Tetragonal LaAuCuSn2 from first principles

LaAuCuSn2 was derived from LaAuCuGa2 (P4/nmm) by replacing Ga by Sn.

PBEsol: plane-wave DFT (VASP), gave the structure
PET-OMat-S: machine-learned potential, relaxed for itself

Computing times, on virtual CPUs of a shared Intel Xeon server
Method | k-points | One run
PBEsol (VASP) | 7×7×3 | 3.5 min on 2 CPUs
r2SCAN (VASP) | 7×7×3 | 11 min on 2 CPUs
PET-OMat-S | n/a | under 1 s on 1 CPU
One run is the wall time to compute the 10-atom cell from scratch, at fixed geometry with those k-points, plus any analysis of its bands, orbitals and charges, which differs between methods.

The density of states is a broadened average over interpolated bands, and can be 20% or more from the value at the Fermi level itself.

The crystal is tetragonal (P4/nmm). Its primitive cell in extended XYZ format, in Å:
10
Lattice="-4.5671 0 0 0 -4.5671 0 0 0 10.6085" pbc="T T T"
Cu -2.284 0 6.604
Cu 0 -2.284 4.004
Sn 0 0 5.304
Sn -2.284 -2.284 5.304
Sn -2.284 0 9.098
Sn 0 -2.284 1.51
La -2.284 0 2.646
La 0 -2.284 7.963
Au 0 0 0
Au -2.284 -2.284 0

Formation energy (eV/atom): PBEsol gives −0.590, PET-OMat-S gives −0.564
Volume per atom (Å³): PBEsol gives 22.13, PET-OMat-S gives 23.21
Density of states within 0.4 eV of E_F (states/eV per atom): PBEsol gives 0.36

It has no band gap in PBEsol. With 9×9×4 k-points in place of 7×7×3, PBEsol gives a density of states within 0.4 eV of E_F of 0.39 states/eV per atom.

At 0 K, PET-OMat-S finds almost no stiffness against one strain.